Relaxed structures: Sn2GeSi5

In Sn2GeSi5, every Ge atom was replaced by C or Pb. Each began in the structure of Sn2GeSi5, and the atoms and the lattice relaxed within its symmetry.

Sn2PbSi5 (Cm), held on the lattice of Sn2GeSi5, relaxed in PBE:
{"group": "Cm", "cell": {"a": 8.155, "b": 8.214, "c": 5.803, "beta": 90.2}, "sites": [["Pb", "2a", 0.4941, 0.5, 0.0103], ["Si", "2a", 0.2472, 0.5, 0.7239], ["Si", "4b", 0.2481, 0.2645, 0.4895], ["Si", "4b", 0.4979, 0.2477, 0.2788], ["Sn", "2a", 0.0103, 0.5, 0.0145], ["Sn", "2a", 0.2562, 0, 0.7147]]}
